Relaxed structures: Sn2Ge5Si

One point defect at a time was put into Sn2Ge5Si: Ge vacancy (site 5 of 5); Sn vacancy (next to 2 Ge and 2 Si). The perfect cell has 32 atoms. Its lattice was held, and the atoms relaxed.

A neutral Ge vacancy (site 5 of 5) in Sn2Ge5Si (Pm), 32-atom cell, relaxed in r2SCAN:
31
Lattice="-6.8342 0 -7.1616 6.8393 0 -7.1664 6.8368 -8.2656 -0.0024" pbc="T T T"
Si 2.891 -4.141 -11.816
Sn 0.217 0 -11.122
Ge -2.867 0 -9.604
Sn -0.495 -4.126 -9.485
Ge 3.665 -4.125 -9.528
Sn 6.341 -4.14 -9.488
Ge 3.769 0 -9.489
Ge 7.237 -6.465 -8.465
Ge 0.4 -1.8 -8.463
Ge 2.979 -6.253 -8.397
Ge 9.713 -6.213 -8.378
Ge 2.877 -2.053 -8.376
Ge -3.858 -2.013 -8.394
Ge 0.506 -6.213 -8.111
Ge 7.343 -2.053 -8.113
Ge 6.492 -6.294 -6.037
Ge -0.344 -1.972 -6.035
Sn 3.809 -6.228 -5.863
Sn 10.662 -6.198 -5.899
Sn 3.825 -2.067 -5.896
Sn -3.028 -2.038 -5.86
Ge -0.35 -6.186 -5.765
Ge 6.487 -2.08 -5.767
Ge 7.301 -4.225 -4.821
Ge 0.465 -4.04 -4.818
Ge 0.502 0 -4.794
Si 2.889 -4.125 -4.652
Si 2.92 0 -4.625
Si -3.973 0 -4.536
Ge 3.662 -4.141 -2.364
Sn -0.441 0 -2.308

A neutral Ge vacancy (site 5 of 5) in Sn2Ge5Si (Pm), 32-atom cell, relaxed in PBEsol:
31
Lattice="-6.814 0 -7.1524 6.8192 0 -7.1573 6.8166 -8.257 -0.0025" pbc="T T T"
Si 2.889 -4.138 -11.793
Sn 0.222 0 -11.24
Ge -2.773 0 -9.552
Ge 3.652 -4.105 -9.5
Ge 3.742 0 -9.473
Sn 6.334 -4.213 -9.444
Sn -0.483 -4.044 -9.441
Ge 7.129 -6.651 -8.461
Ge 0.312 -1.606 -8.458
Ge 2.992 -6.247 -8.384
Ge 9.62 -6.224 -8.37
Ge -3.825 -2.01 -8.381
Ge 2.803 -2.033 -8.368
Ge 0.514 -6.183 -8.131
Ge 7.331 -2.074 -8.133
Ge 6.49 -6.281 -6.003
Ge -0.326 -1.976 -6
Sn 10.625 -6.193 -5.905
Sn 3.809 -2.064 -5.902
Ge -0.343 -6.167 -5.797
Sn 3.812 -6.215 -5.845
Ge 6.473 -2.09 -5.8
Sn -3.005 -2.042 -5.842
Ge 7.279 -4.207 -4.795
Ge 0.463 -4.05 -4.793
Ge 0.528 0 -4.763
Si 2.887 -4.119 -4.638
Si 2.956 0 -4.59
Si -3.951 0 -4.547
Ge 3.65 -4.152 -2.345
Sn -0.447 0 -2.3

A neutral Sn vacancy (next to 2 Ge and 2 Si) in Sn2Ge5Si (Pm), 32-atom cell, relaxed in r2SCAN:
31
Lattice="-6.8342 0 -7.1616 6.8393 0 -7.1664 6.8368 -8.2656 -0.0024" pbc="T T T"
Ge 7.418 -8.237 -12.013
Si 2.924 -4.081 -11.869
Ge 3.712 -8.26 -9.574
Sn 6.38 -8.227 -9.567
Ge 10.547 -8.212 -9.629
Sn 6.38 -4.172 -9.567
Sn -0.451 -4.13 -9.573
Ge 3.712 -4.139 -9.574
Ge 9.76 -6.199 -8.399
Ge -3.886 -2.079 -8.437
Ge 2.95 -2.054 -8.44
Ge 0.519 -6.199 -8.282
Ge 2.981 -6.199 -8.341
Ge 0.479 -2.052 -8.293
Ge 7.316 -2.081 -8.296
Ge 7.285 -6.199 -8.183
Ge -0.323 -6.199 -5.967
Ge 6.181 -6.199 -5.958
Sn 10.703 -6.199 -5.925
Sn 3.885 -2.234 -5.913
Ge -0.261 -2.059 -5.945
Ge 6.576 -2.074 -5.947
Sn -2.951 -1.899 -5.911
Ge 7.343 -8.202 -4.887
Ge 7.344 -4.197 -4.887
Si 2.991 -7.887 -4.776
Si 2.991 -4.511 -4.776
Ge 0.579 -4.162 -4.846
Si 2.922 -0.051 -4.705
Ge 3.707 -4.187 -2.463
Sn -0.454 -0.003 -2.409

A neutral Sn vacancy (next to 2 Ge and 2 Si) in Sn2Ge5Si (Pm), 32-atom cell, relaxed in PBEsol:
31
Lattice="-6.814 0 -7.1524 6.8192 0 -7.1573 6.8166 -8.257 -0.0025" pbc="T T T"
Ge 7.446 -8.19 -12.018
Si 2.909 -4.059 -11.839
Ge 10.496 -8.186 -9.662
Sn 6.333 -8.218 -9.59
Sn 6.333 -4.167 -9.59
Sn -0.462 -4.148 -9.559
Ge 3.658 -8.193 -9.531
Ge 3.658 -4.193 -9.531
Ge 9.713 -6.193 -8.381
Ge -3.859 -2.076 -8.445
Ge 2.957 -2.053 -8.447
Ge 0.6 -6.193 -8.273
Ge 7.297 -2.087 -8.291
Ge 0.48 -2.042 -8.289
Ge 7.234 -6.193 -8.158
Ge 3.1 -6.193 -8.03
Ge -0.342 -6.193 -5.996
Ge 6.064 -6.193 -5.933
Sn 10.651 -6.193 -5.902
Sn 3.855 -2.278 -5.895
Ge -0.263 -2.078 -5.931
Ge 6.554 -2.051 -5.933
Sn -2.961 -1.85 -5.892
Ge 7.304 -8.19 -4.893
Si 3.053 -7.661 -4.856
Si 3.053 -4.725 -4.856
Ge 0.626 -4.196 -4.861
Ge 7.304 -4.196 -4.893
Si 2.906 -0.07 -4.684
Ge 3.677 -4.199 -2.505
Sn 6.352 -8.237 -2.406
